Relaxed structures: ScInGa2O6

In ScInGa2O6, one In atom in 4 was replaced by Zn or Pb. All runs used one cell of 40 atoms, in which the atoms and the lattice relaxed.

Zn substituting for In in ScInGa2O6 (R3), 1 in 4, relaxed in PBEsol (VASP):
{"group": "R3", "cell": {"a": 10.34, "c": 14.024}, "sites": [["Ga", "3a", 0, 0, 0.3459], ["Ga", "3a", 0, 0, 0.646], ["Ga", "9b", 0.0022, 0.5009, 0.6488], ["Ga", "9b", 0.1673, 0.335, 0.6845], ["In", "9b", 0.0022, 0.5013, 0.1383], ["O", "9b", 0.0113, 0.1862, 0.081], ["O", "9b", 0.0114, 0.6927, 0.0804], ["O", "9b", 0.0137, 0.8355, 0.5883], ["O", "9b", 0.0145, 0.1556, 0.7471], ["O", "9b", 0.0171, 0.3384, 0.5892], ["O", "9b", 0.1569, 0.1468, 0.255], ["O", "9b", 0.1612, 0.6783, 0.5875], ["O", "9b", 0.1793, 0.0276, 0.4139], ["Sc", "3a", 0, 0, 0.8581], ["Sc", "9b", 0.0093, 0.5046, 0.858], ["Zn", "3a", 0, 0, 0.1339]]}

Pb substituting for In in ScInGa2O6 (R3), 1 in 4, spin-polarized, relaxed in PBEsol (VASP):
{"group": "R3", "cell": {"a": 10.437, "c": 14.09}, "sites": [["Ga", "3a", 0, 0, 0.3494], ["Ga", "3a", 0, 0, 0.6488], ["Ga", "9b", 0.0041, 0.5027, 0.3489], ["Ga", "9b", 0.1667, 0.3351, 0.9811], ["In", "9b", 0.0006, 0.4995, 0.1364], ["O", "9b", 0.01, 0.6933, 0.082], ["O", "9b", 0.0121, 0.2087, 0.0796], ["O", "9b", 0.0129, 0.1528, 0.7469], ["O", "9b", 0.0162, 0.3376, 0.5867], ["O", "9b", 0.0178, 0.8399, 0.5887], ["O", "9b", 0.1569, 0.1546, 0.2581], ["O", "9b", 0.1628, 0.678, 0.5904], ["O", "9b", 0.1757, 0.0259, 0.4144], ["Pb", "3a", 0, 0, 0.1269], ["Sc", "3a", 0, 0, 0.8586], ["Sc", "9b", 0.1673, 0.8313, 0.1924]]}
